Relaxed structures: SrCd2As2

A uniaxial stress strained SrCd2As2 along [1-100]. Positive strain is tensile. Indices refer to the conventional cell of the ordered crystal (P-3m1). The atoms and the rest of the lattice relaxed, so that the only stress is the imposed one.

SrCd2As2 (P-3m1), +1% uniaxial strain along [1-100], relaxed in PBEsol (VASP):
{"group": "C2/m", "cell": {"a": 7.769, "b": 4.43, "c": 7.321, "beta": 90.09}, "sites": [["As", "4i", 0.1669, 0.5, 0.7514], ["Cd", "4i", 0.1655, 0.5, 0.3674], ["Sr", "2a", 0, 0, 0]]}

SrCd2As2 (P-3m1), +2% uniaxial strain along [1-100], relaxed in PBEsol (VASP):
{"group": "C2/m", "cell": {"a": 7.846, "b": 4.42, "c": 7.303, "beta": 90.13}, "sites": [["As", "4i", 0.1673, 0.5, 0.7514], ["Cd", "4i", 0.1642, 0.5, 0.367], ["Sr", "2a", 0, 0, 0]]}

SrCd2As2 (P-3m1), +3% uniaxial strain along [1-100], relaxed in PBEsol (VASP):
{"group": "C2/m", "cell": {"a": 7.923, "b": 4.41, "c": 7.285, "beta": 90.15}, "sites": [["As", "4i", 0.1677, 0.5, 0.7514], ["Cd", "4i", 0.163, 0.5, 0.3666], ["Sr", "2a", 0, 0, 0]]}

SrCd2As2 (P-3m1), +3% uniaxial strain along [1-100], other dimensions held, relaxed in PBEsol (VASP):
{"group": "C2/m", "cell": {"a": 7.923, "b": 4.441, "c": 7.34, "beta": 90.0}, "sites": [["As", "4i", 0.1675, 0.5, 0.7503], ["Cd", "4i", 0.1637, 0.5, 0.3669], ["Sr", "2a", 0, 0, 0]]}
